Computed properties of Au5In5Sn2Bi3 (R3m)

The starting structure is that of AuIn2 (Fm-3m), with 3/10 of the In replaced by Bi and 1/5 of the In replaced by Sn in one ordered arrangement.

r2SCAN: meta-GGA DFT (our DFT code), gave the structure
PBEsol: plane-wave DFT (our DFT code), relaxed for itself
PET-OMAD-S: machine-learned potential, relaxed for itself

Computing times, on virtual CPUs of a shared AMD EPYC server
Method | k-points | One run
r2SCAN (our DFT code) | 8×8×8 | 4.4 min on 2 CPUs
r2SCAN (VASP) | 8×8×8 | not given
PBEsol (our DFT code) | 8×8×8 | 3.2 min on 2 CPUs
r2SCAN-L (VASP) | 8×8×8 | not given
r2SCAN+SOC (our DFT code) | 8×8×8 | 1.9 min on 16 CPUs
PET-OMAD-S | n/a | under 1 s on 1 CPU
One run is the wall time to compute the 15-atom cell from scratch, at fixed geometry with those k-points, plus any analysis of its bands, orbitals and charges, which differs between methods.

The density of states is a broadened average over interpolated bands, and can be 20% or more from the value at the Fermi level itself. The k-mesh alone can make changes of about 3% in the density of states, so its trend here is hardly resolved.

Property | r2SCAN | PBEsol | PET-OMAD-S
Formation energy (eV/atom) | −0.121 | −0.135 | −0.144
Bulk modulus (GPa) | n/a | 72 | 65
Density of states within 0.4 eV of E_F (states/eV per atom) | 0.39 | 0.42 | n/a
Shear modulus (GPa) | n/a | 10 | 9

At 0 K, PET-OMAD-S finds no imaginary vibration in a supercell of 60 atoms.

data_Au5In5Sn2Bi3
_symmetry_space_group_name_H-M 'R3m'
_symmetry_Int_Tables_number 160
_cell_length_a 4.657
_cell_length_b 4.657
_cell_length_c 61.769
_cell_angle_alpha 90
_cell_angle_beta 90
_cell_angle_gamma 120
loop_
_atom_site_label
_atom_site_fract_x
_atom_site_fract_y
_atom_site_fract_z
In1 0 0 0.0506
In2 0 0 0.4472
In3 0 0 0.8482
In4 0 0 0.2506
In5 0 0 0.9506
Sn1 0 0 0.3531
Sn2 0 0 0.7498
Au1 0 0 0.004
Au2 0 0 0.4
Au3 0 0 0.7958
Au4 0 0 0.1994
Au5 0 0 0.6002
Bi1 0 0 0.1498
Bi2 0 0 0.5521
Bi3 0 0 0.6486